Cs4Cu2AuAg (Pmm2)

This crystal was derived from Cs4Au3Ag (Pmm2) by replacing 66.7% of the Au by Cu in an ordered pattern.

How was it computed?
We optimised the atoms and lattice with plane-wave r2SCAN in our DFT code, keeping the symmetry. For comparison we relaxed it with the hybrid HSE06 (our DFT code), PBEsol (our DFT code) and the machine-learned potential MACE-MPA-0.

Computing times, on virtual CPUs of a shared AMD EPYC server
Method | k-points | One run
r2SCAN (our DFT code) | 8×8×3 | 3.3 min on 1 CPU
PBEsol (our DFT code) | 8×8×3 | 1.8 min on 1 CPU
SCAN+rVV10 (VASP) | 8×8×3 | not given
r2SCAN+SOC (our DFT code) | 8×8×3 | 1.9 min on 6 CPUs
HSE06 (our DFT code) | 8×8×3 | 73 s on 12 CPUs
MACE-MPA-0 | n/a | under 1 s on 1 CPU
One run is the wall time to compute the 8-atom cell from scratch, at fixed geometry with those k-points, plus any analysis of its bands, orbitals and charges, which differs between methods.

The cell's proportions changed by 22% as it relaxed. A machine-learned potential finds that this structure, once disturbed, distorts and gains at least 16 meV per atom.

What does the calculation predict?
Property | Method and value
Formation energy (eV/atom) | r2SCAN gives 0.090, HSE06 gives 0.101, PBEsol gives 0.148, MACE-MPA-0 gives 0.087
Volume per atom (Å³) | r2SCAN gives 40.52, HSE06 gives 43.51, PBEsol gives 38.26, MACE-MPA-0 gives 43.10
Bulk modulus (GPa) | MACE-MPA-0 gives 11

It has no band gap in r2SCAN. It has none in HSE06 either.

What is known of its stability?
At 0 K, r2SCAN finds no imaginary vibration at the zone centre, though PBEsol finds a vibration that is very soft or unstable. In r2SCAN it is unstable against its elements.

Where are the atoms?
The crystal is orthorhombic (Pmm2). Its primitive cell in fractional coordinates:
a, b, c = 4.95, 5.552, 11.794 Å; α, β, γ = 90°, 90°, 90°
Ag 0 0 0.6581
Cs 0 0 0.9864
Cs 0 0.5 0.4746
Cs 0.5 0 0.2853
Cs 0.5 0.5 0.7841
Au 0 0.5 0.161
Cu 0.5 0 0.6083
Cu 0.5 0.5 0.12